Relaxed structures: LiCuBi2O2S2

In LiCuBi2O2S2, every Li atom was replaced by Na, K, In or Au. Each began in the structure of LiCuBi2O2S2, and the atoms and the lattice relaxed within its symmetry.

LiCuBi2O2S2 (P-4m2), relaxed in LDA (SIESTA):
{"group": "P-4m2", "cell": {"a": 3.869, "c": 8.323}, "sites": [["Bi", "2g", 0, 0.5, 0.3465], ["Cu", "1b", 0.5, 0.5, 0], ["Li", "1a", 0, 0, 0], ["O", "1c", 0.5, 0.5, 0.5], ["O", "1d", 0, 0, 0.5], ["S", "2g", 0, 0.5, 0.8358]]}

NaCuBi2O2S2 (P-4m2), unstable to distortion according to a learned potential, relaxed in LDA (SIESTA):
{"group": "P-4m2", "cell": {"a": 3.937, "c": 8.517}, "sites": [["Bi", "2g", 0, 0.5, 0.3532], ["Cu", "1b", 0.5, 0.5, 0], ["Na", "1a", 0, 0, 0], ["O", "1c", 0.5, 0.5, 0.5], ["O", "1d", 0, 0, 0.5], ["S", "2g", 0, 0.5, 0.8201]]}

KCuBi2O2S2 (P-4m2), unstable to distortion according to a learned potential, relaxed in rev-vdW-DF2 (VASP):
{"group": "P-4m2", "cell": {"a": 4.045, "c": 9.183}, "sites": [["Bi", "2g", 0, 0.5, 0.3675], ["Cu", "1b", 0.5, 0.5, 0], ["K", "1a", 0, 0, 0], ["O", "1c", 0.5, 0.5, 0.5], ["O", "1d", 0, 0, 0.5], ["S", "2g", 0, 0.5, 0.7956]]}

KCuBi2O2S2 (P-4m2), unstable to distortion according to a learned potential, relaxed in LDA (SIESTA):
{"group": "P-4m2", "cell": {"a": 4.002, "c": 8.944}, "sites": [["Bi", "2g", 0, 0.5, 0.363], ["Cu", "1b", 0.5, 0.5, 0], ["K", "1a", 0, 0, 0], ["O", "1c", 0.5, 0.5, 0.5], ["O", "1d", 0, 0, 0.5], ["S", "2g", 0, 0.5, 0.7979]]}

InCuBi2O2S2 (P-4m2), unstable to distortion according to a learned potential, relaxed in rev-vdW-DF2 (VASP):
{"group": "P-4m2", "cell": {"a": 3.908, "c": 9.762}, "sites": [["Bi", "2g", 0, 0.5, 0.3691], ["Cu", "1b", 0.5, 0.5, 0], ["In", "1a", 0, 0, 0], ["O", "1c", 0.5, 0.5, 0.5], ["O", "1d", 0, 0, 0.5], ["S", "2g", 0, 0.5, 0.7909]]}

InCuBi2O2S2 (P-4m2), unstable to distortion according to a learned potential, relaxed in LDA (SIESTA):
{"group": "P-4m2", "cell": {"a": 3.883, "c": 9.521}, "sites": [["Bi", "2g", 0, 0.5, 0.3656], ["Cu", "1b", 0.5, 0.5, 0], ["In", "1a", 0, 0, 0], ["O", "1c", 0.5, 0.5, 0.5], ["O", "1d", 0, 0, 0.5], ["S", "2g", 0, 0.5, 0.7944]]}

AuCuBi2O2S2 (P-4m2), unstable to distortion according to a learned potential, relaxed in LDA (SIESTA):
{"group": "P-4m2", "cell": {"a": 3.861, "c": 8.789}, "sites": [["Au", "1a", 0, 0, 0], ["Bi", "2g", 0, 0.5, 0.3533], ["Cu", "1b", 0.5, 0.5, 0], ["O", "1c", 0.5, 0.5, 0.5], ["O", "1d", 0, 0, 0.5], ["S", "2g", 0, 0.5, 0.811]]}

InCuBi2O2S2 (P-4m2), held on the lattice of LiCuBi2O2S2, relaxed in r2SCAN+D3(BJ) (VASP):
{"group": "P-4m2", "cell": {"a": 3.872, "c": 8.433}, "sites": [["Bi", "2g", 0, 0.5, 0.3577], ["Cu", "1b", 0.5, 0.5, 0], ["In", "1a", 0, 0, 0], ["O", "1c", 0.5, 0.5, 0.5], ["O", "1d", 0, 0, 0.5], ["S", "2g", 0, 0.5, 0.7904]]}

InCuBi2O2S2 (P-4m2), held on the lattice of LiCuBi2O2S2, relaxed in rev-vdW-DF2 (VASP):
{"group": "P-4m2", "cell": {"a": 3.902, "c": 8.492}, "sites": [["Bi", "2g", 0, 0.5, 0.3572], ["Cu", "1b", 0.5, 0.5, 0], ["In", "1a", 0, 0, 0], ["O", "1c", 0.5, 0.5, 0.5], ["O", "1d", 0, 0, 0.5], ["S", "2g", 0, 0.5, 0.7904]]}

InCuBi2O2S2 (P-4m2), held on the lattice of LiCuBi2O2S2, relaxed in LDA (SIESTA):
{"group": "P-4m2", "cell": {"a": 3.87, "c": 8.322}, "sites": [["Bi", "2g", 0, 0.5, 0.3537], ["Cu", "1b", 0.5, 0.5, 0], ["In", "1a", 0, 0, 0], ["O", "1c", 0.5, 0.5, 0.5], ["O", "1d", 0, 0, 0.5], ["S", "2g", 0, 0.5, 0.791]]}
